Relaxed structures: In5AlP5Sb

A uniaxial stress strained In5AlP5Sb along [1-100]. Positive strain is tensile. Indices refer to the conventional cell of the ordered crystal (P3m1). The atoms and the rest of the lattice relaxed, so that the only stress is the imposed one.

In5AlP5Sb (P3m1), relaxed in PBEsol (VASP):
{"group": "P3m1", "cell": {"a": 4.176, "c": 20.59}, "sites": [["Al", "1a", 0, 0, 0.5031], ["In", "1a", 0, 0, 0.9871], ["In", "1b", "1/3", "2/3", 0.1839], ["In", "1b", "1/3", "2/3", 0.6583], ["In", "1c", "2/3", "1/3", 0.3475], ["In", "1c", "2/3", "1/3", 0.8225], ["P", "1a", 0, 0, 0.6177], ["P", "1b", "1/3", "2/3", 0.3063], ["P", "1b", "1/3", "2/3", 0.7819], ["P", "1c", "2/3", "1/3", 0.4719], ["P", "1c", "2/3", "1/3", 0.9465], ["Sb", "1a", 0, 0, 0.1234]]}

In5AlP5Sb (P3m1), relaxed in vdW-DF2 (VASP):
{"group": "P3m1", "cell": {"a": 4.334, "c": 21.385}, "sites": [["Al", "1a", 0, 0, 0.504], ["In", "1a", 0, 0, 0.9866], ["In", "1b", "1/3", "2/3", 0.1849], ["In", "1b", "1/3", "2/3", 0.6573], ["In", "1c", "2/3", "1/3", 0.3488], ["In", "1c", "2/3", "1/3", 0.8213], ["P", "1a", 0, 0, 0.6163], ["P", "1b", "1/3", "2/3", 0.3074], ["P", "1b", "1/3", "2/3", 0.7808], ["P", "1c", "2/3", "1/3", 0.4731], ["P", "1c", "2/3", "1/3", 0.9455], ["Sb", "1a", 0, 0, 0.1241]]}

In5AlP5Sb (P3m1), -1% uniaxial strain along [1-100], relaxed in r2SCAN (VASP):
{"group": "Cm", "cell": {"a": 7.19, "b": 4.212, "c": 20.717, "beta": 90.29}, "sites": [["Al", "2a", 0.4996, 0.5, 0.4964], ["In", "2a", 0.0007, 0, 0.0126], ["In", "2a", 0.1671, 0.5, 0.1773], ["In", "2a", 0.1672, 0.5, 0.6525], ["In", "2a", 0.3338, 0, 0.3416], ["In", "2a", 0.3354, 0, 0.8162], ["P", "2a", 0.1659, 0.5, 0.5283], ["P", "2a", 0.1662, 0.5, 0.0537], ["P", "2a", 0.3326, 0, 0.694], ["P", "2a", 0.3326, 0, 0.2183], ["P", "2a", 0.4993, 0.5, 0.3826], ["Sb", "2a", 0.4995, 0.5, 0.8765]]}

In5AlP5Sb (P3m1), -1% uniaxial strain along [1-100], relaxed in PBEsol (VASP):
{"group": "Cm", "cell": {"a": 7.161, "b": 4.195, "c": 20.624, "beta": 90.3}, "sites": [["Al", "2a", 0.4998, 0.5, 0.4968], ["In", "2a", 0.0006, 0, 0.0127], ["In", "2a", 0.1669, 0.5, 0.6525], ["In", "2a", 0.1673, 0.5, 0.1773], ["In", "2a", 0.3341, 0, 0.3416], ["In", "2a", 0.3353, 0, 0.8161], ["P", "2a", 0.1659, 0.5, 0.5283], ["P", "2a", 0.1661, 0.5, 0.0536], ["P", "2a", 0.3323, 0, 0.6939], ["P", "2a", 0.3328, 0, 0.2182], ["P", "2a", 0.4995, 0.5, 0.3824], ["Sb", "2a", 0.4994, 0.5, 0.8767]]}

In5AlP5Sb (P3m1), -1% uniaxial strain along [1-100], relaxed in vdW-DF2 (VASP):
{"group": "Cm", "cell": {"a": 7.431, "b": 4.348, "c": 21.421, "beta": 90.25}, "sites": [["Al", "2a", 0.4994, 0.5, 0.496], ["In", "2a", 0.0007, 0, 0.0133], ["In", "2a", 0.1671, 0.5, 0.651], ["In", "2a", 0.1671, 0.5, 0.1785], ["In", "2a", 0.3337, 0, 0.3426], ["In", "2a", 0.3346, 0, 0.815], ["P", "2a", 0.1661, 0.5, 0.527], ["P", "2a", 0.1664, 0.5, 0.0546], ["P", "2a", 0.3328, 0, 0.2194], ["P", "2a", 0.3328, 0, 0.6927], ["P", "2a", 0.4994, 0.5, 0.3838], ["Sb", "2a", 0.5, 0.5, 0.876]]}

In5AlP5Sb (P3m1), +1% uniaxial strain along [1-100], relaxed in r2SCAN (VASP):
{"group": "Cm", "cell": {"a": 7.335, "b": 4.175, "c": 20.652, "beta": 90.27}, "sites": [["Al", "2a", 0.4996, 0.5, 0.4965], ["In", "2a", 0.0007, 0, 0.0129], ["In", "2a", 0.1672, 0.5, 0.3418], ["In", "2a", 0.1686, 0.5, 0.8165], ["In", "2a", 0.3337, 0, 0.6528], ["In", "2a", 0.3339, 0, 0.1775], ["P", "2a", 0.1658, 0.5, 0.6938], ["P", "2a", 0.1661, 0.5, 0.218], ["P", "2a", 0.3327, 0, 0.5281], ["P", "2a", 0.3329, 0, 0.0534], ["P", "2a", 0.4994, 0.5, 0.3823], ["Sb", "2a", 0.4995, 0.5, 0.8763]]}

In5AlP5Sb (P3m1), +1% uniaxial strain along [1-100], relaxed in PBEsol (VASP):
{"group": "Cm", "cell": {"a": 7.306, "b": 4.158, "c": 20.557, "beta": 90.28}, "sites": [["Al", "2a", 0.4998, 0.5, 0.4969], ["In", "2a", 0.0007, 0, 0.013], ["In", "2a", 0.1674, 0.5, 0.3418], ["In", "2a", 0.1687, 0.5, 0.8164], ["In", "2a", 0.3334, 0, 0.6528], ["In", "2a", 0.334, 0, 0.1775], ["P", "2a", 0.1655, 0.5, 0.6937], ["P", "2a", 0.1661, 0.5, 0.2179], ["P", "2a", 0.3326, 0, 0.5281], ["P", "2a", 0.3329, 0, 0.0534], ["P", "2a", 0.4995, 0.5, 0.3821], ["Sb", "2a", 0.4996, 0.5, 0.8764]]}

In5AlP5Sb (P3m1), +1% uniaxial strain along [1-100], relaxed in vdW-DF2 (VASP):
{"group": "Cm", "cell": {"a": 7.581, "b": 4.32, "c": 21.351, "beta": 90.23}, "sites": [["Al", "2a", 0.4993, 0.5, 0.496], ["In", "2a", 0.0006, 0, 0.0135], ["In", "2a", 0.1669, 0.5, 0.3428], ["In", "2a", 0.168, 0.5, 0.8153], ["In", "2a", 0.3336, 0, 0.1787], ["In", "2a", 0.3338, 0, 0.6513], ["P", "2a", 0.1661, 0.5, 0.2191], ["P", "2a", 0.1663, 0.5, 0.6926], ["P", "2a", 0.3329, 0, 0.5269], ["P", "2a", 0.333, 0, 0.0544], ["P", "2a", 0.4994, 0.5, 0.3835], ["Sb", "2a", 0.0001, 0, 0.8757]]}

In5AlP5Sb (P3m1), +2% uniaxial strain along [1-100], relaxed in r2SCAN (VASP):
{"group": "Cm", "cell": {"a": 7.408, "b": 4.162, "c": 20.614, "beta": 90.5}, "sites": [["Al", "2a", 0.4991, 0.5, 0.4965], ["In", "2a", 0.0014, 0, 0.0131], ["In", "2a", 0.1678, 0.5, 0.3419], ["In", "2a", 0.1696, 0.5, 0.8167], ["In", "2a", 0.334, 0, 0.653], ["In", "2a", 0.3344, 0, 0.1777], ["P", "2a", 0.1652, 0.5, 0.6937], ["P", "2a", 0.1656, 0.5, 0.2179], ["P", "2a", 0.3321, 0, 0.5281], ["P", "2a", 0.3326, 0, 0.0533], ["P", "2a", 0.4989, 0.5, 0.3822], ["Sb", "2a", 0.4993, 0.5, 0.8761]]}

In5AlP5Sb (P3m1), +2% uniaxial strain along [1-100], relaxed in PBEsol (VASP):
{"group": "Cm", "cell": {"a": 7.378, "b": 4.144, "c": 20.514, "beta": 90.52}, "sites": [["Al", "2a", 0.4994, 0.5, 0.497], ["In", "2a", 0.0014, 0, 0.0131], ["In", "2a", 0.1679, 0.5, 0.3419], ["In", "2a", 0.1698, 0.5, 0.8166], ["In", "2a", 0.3337, 0, 0.653], ["In", "2a", 0.3344, 0, 0.1777], ["P", "2a", 0.1648, 0.5, 0.6936], ["P", "2a", 0.1655, 0.5, 0.2178], ["P", "2a", 0.3319, 0, 0.528], ["P", "2a", 0.3326, 0, 0.0532], ["P", "2a", 0.4989, 0.5, 0.382], ["Sb", "2a", 0.4996, 0.5, 0.8762]]}

In5AlP5Sb (P3m1), +2% uniaxial strain along [1-100], relaxed in vdW-DF2 (VASP):
{"group": "Cm", "cell": {"a": 7.656, "b": 4.307, "c": 21.316, "beta": 90.44}, "sites": [["Al", "2a", 0.4986, 0.5, 0.496], ["In", "2a", 0.0011, 0, 0.0136], ["In", "2a", 0.1674, 0.5, 0.3428], ["In", "2a", 0.1689, 0.5, 0.8157], ["In", "2a", 0.3341, 0, 0.6516], ["In", "2a", 0.3342, 0, 0.1788], ["P", "2a", 0.1657, 0.5, 0.6927], ["P", "2a", 0.1658, 0.5, 0.2189], ["P", "2a", 0.3327, 0, 0.5269], ["P", "2a", 0.3328, 0, 0.0542], ["P", "2a", 0.499, 0.5, 0.3834], ["Sb", "2a", 0.4997, 0.5, 0.8756]]}

In5AlP5Sb (P3m1), +2% uniaxial strain along [1-100], other dimensions held, relaxed in r2SCAN (VASP):
{"group": "Cm", "cell": {"a": 7.408, "b": 4.193, "c": 20.687, "beta": 90.0}, "sites": [["Al", "2a", 0.4989, 0.5, 0.4964], ["In", "2a", 0.0021, 0, 0.013], ["In", "2a", 0.1679, 0.5, 0.3419], ["In", "2a", 0.1686, 0.5, 0.8168], ["In", "2a", 0.3336, 0, 0.653], ["In", "2a", 0.3348, 0, 0.1776], ["P", "2a", 0.1649, 0.5, 0.6938], ["P", "2a", 0.1661, 0.5, 0.2179], ["P", "2a", 0.3319, 0, 0.5282], ["P", "2a", 0.3335, 0, 0.0533], ["P", "2a", 0.4993, 0.5, 0.3822], ["Sb", "2a", 0.4982, 0.5, 0.876]]}

In5AlP5Sb (P3m1), +2% uniaxial strain along [1-100], other dimensions held, relaxed in PBEsol (VASP):
{"group": "Cm", "cell": {"a": 7.378, "b": 4.176, "c": 20.59, "beta": 90.0}, "sites": [["Al", "2a", 0.4992, 0.5, 0.4969], ["In", "2a", 0.002, 0, 0.0131], ["In", "2a", 0.1682, 0.5, 0.3419], ["In", "2a", 0.1688, 0.5, 0.8167], ["In", "2a", 0.3332, 0, 0.653], ["In", "2a", 0.3349, 0, 0.1777], ["P", "2a", 0.1645, 0.5, 0.6937], ["P", "2a", 0.1662, 0.5, 0.2178], ["P", "2a", 0.3318, 0, 0.5281], ["P", "2a", 0.3333, 0, 0.0532], ["P", "2a", 0.4994, 0.5, 0.382], ["Sb", "2a", 0.4984, 0.5, 0.8761]]}

In5AlP5Sb (P3m1), +2% uniaxial strain along [1-100], other dimensions held, relaxed in vdW-DF2 (VASP):
{"group": "Cm", "cell": {"a": 7.656, "b": 4.334, "c": 21.386, "beta": 90.0}, "sites": [["Al", "2a", 0.4985, 0.5, 0.4959], ["In", "2a", 0.0021, 0, 0.0136], ["In", "2a", 0.1674, 0.5, 0.8156], ["In", "2a", 0.1678, 0.5, 0.3428], ["In", "2a", 0.3335, 0, 0.6515], ["In", "2a", 0.3349, 0, 0.1788], ["P", "2a", 0.1652, 0.5, 0.6927], ["P", "2a", 0.1665, 0.5, 0.2189], ["P", "2a", 0.3324, 0, 0.527], ["P", "2a", 0.3338, 0, 0.0543], ["P", "2a", 0.4995, 0.5, 0.3834], ["Sb", "2a", 0.4984, 0.5, 0.8755]]}
